Relaxed structures: Ga2AlN3

One point defect at a time was put into Ga2AlN3: N vacancy (next to 4 Ga); H interstitial; Li interstitial. The perfect cell has 48 atoms. Its lattice was held, and the atoms relaxed.

A neutral N vacancy (next to 4 Ga) in Ga2AlN3 (P63mc), 48-atom cell, spin-polarized, relaxed in PBEsol:
{"group": "P3m1", "cell": {"a": 6.317, "c": 15.38}, "sites": [["Al", "1a", 0, 0, 0.6664], ["Al", "1c", "2/3", "1/3", 0.1669], ["Al", "3d", 0.1662, 0.3323, 0.1674], ["Al", "3d", 0.5, 0, 0.6654], ["Ga", "1a", 0, 0, 0.0017], ["Ga", "1a", 0, 0, 0.3381], ["Ga", "1c", "2/3", "1/3", 0.502], ["Ga", "1c", "2/3", "1/3", 0.8321], ["Ga", "3d", 0.0002, 0.5001, 0.002], ["Ga", "3d", 0.161, 0.3219, 0.4995], ["Ga", "3d", 0.1668, 0.3336, 0.8322], ["Ga", "3d", 0.5005, 0.0011, 0.3334], ["N", "1a", 0, 0, 0.1295], ["N", "1a", 0, 0, 0.7898], ["N", "1c", "2/3", "1/3", 0.2899], ["N", "1c", "2/3", "1/3", 0.629], ["N", "1c", "2/3", "1/3", 0.9597], ["N", "3d", 0.0001, 0.5, 0.7892], ["N", "3d", 0.0004, 0.5002, 0.13], ["N", "3d", 0.1658, 0.3316, 0.2915], ["N", "3d", 0.1661, 0.3321, 0.6282], ["N", "3d", 0.1667, 0.3335, 0.9596], ["N", "3d", 0.5002, 0.0003, 0.4598]]}

A neutral H interstitial in Ga2AlN3 (P63mc), 48-atom cell, relaxed in PBEsol:
49
Lattice="6.3173 0 0 -3.1586 5.4709 0 0 0 15.3801" pbc="T T T"
Ga -0.006 1.82 0.051
Ga 3.165 1.82 0.051
Ga -1.579 4.559 0.051
Ga 1.579 4.567 0.051
N -0.005 1.821 2.004
N 3.163 1.821 2.004
N -1.58 4.559 1.983
N 1.579 4.565 2.004
Al 1.579 0.903 2.536
Al -0.008 3.652 2.536
Al 3.167 3.652 2.536
Al 4.738 0.912 2.581
N 1.579 0.888 4.415
N -0.021 3.66 4.415
N 3.179 3.66 4.415
N 4.738 0.912 4.494
Ga 3.114 1.85 5.045
Ga 0.045 1.85 5.044
Ga 1.579 4.508 5.044
Ga -1.58 4.559 5.112
N 0.056 1.857 6.998
N 3.102 1.857 6.999
N 1.579 4.494 6.998
N -1.58 4.56 7.078
Ga 4.738 0.913 7.249
Ga 1.579 0.913 7.725
Ga 0 3.648 7.725
Ga 3.158 3.648 7.725
H 4.743 0.902 9.018
N 1.579 0.919 9.703
N 0.006 3.644 9.704
N 3.152 3.644 9.704
N 4.738 0.911 10.074
Al -1.579 4.559 10.287
Al 0.047 1.851 10.365
Al 3.112 1.851 10.364
Al 1.579 4.504 10.366
N 0.02 1.835 12.237
N 3.139 1.835 12.237
N 1.579 4.535 12.238
N -1.579 4.559 12.186
Ga 4.738 0.912 12.835
Ga 1.58 0.906 12.877
Ga 3.164 3.65 12.877
Ga -0.006 3.65 12.877
N 1.579 0.91 14.811
N 4.738 0.912 14.784
N -0.001 3.648 14.812
N 3.16 3.648 14.811

A neutral Li interstitial in Ga2AlN3 (P63mc), 48-atom cell, relaxed in PBEsol:
{"group": "P3m1", "cell": {"a": 6.317, "c": 15.38}, "sites": [["Al", "1b", "1/3", "2/3", 0.162], ["Al", "1c", "2/3", "1/3", 0.6728], ["Al", "3d", 0.1674, 0.3347, 0.6705], ["Al", "3d", 0.3334, 0.1667, 0.167], ["Ga", "1b", "1/3", "2/3", 0.5028], ["Ga", "1b", "1/3", "2/3", 0.8357], ["Ga", "1c", "2/3", "1/3", 0.0032], ["Ga", "1c", "2/3", "1/3", 0.3345], ["Ga", "3d", 0.1661, 0.3322, 0.0027], ["Ga", "3d", 0.1726, 0.3452, 0.3289], ["Ga", "3d", 0.3328, 0.1664, 0.8353], ["Ga", "3d", 0.3434, 0.1717, 0.5088], ["Li", "1a", 0, 0, 0.4153], ["N", "1b", "1/3", "2/3", 0.2849], ["N", "1b", "1/3", "2/3", 0.6306], ["N", "1b", "1/3", "2/3", 0.9624], ["N", "1c", "2/3", "1/3", 0.131], ["N", "1c", "2/3", "1/3", 0.4618], ["N", "1c", "2/3", "1/3", 0.7943], ["N", "3d", 0.1646, 0.3291, 0.4601], ["N", "3d", 0.1659, 0.3319, 0.1301], ["N", "3d", 0.167, 0.334, 0.7929], ["N", "3d", 0.3321, 0.1661, 0.2912], ["N", "3d", 0.3335, 0.1668, 0.9617], ["N", "3d", 0.3345, 0.1673, 0.6344]]}
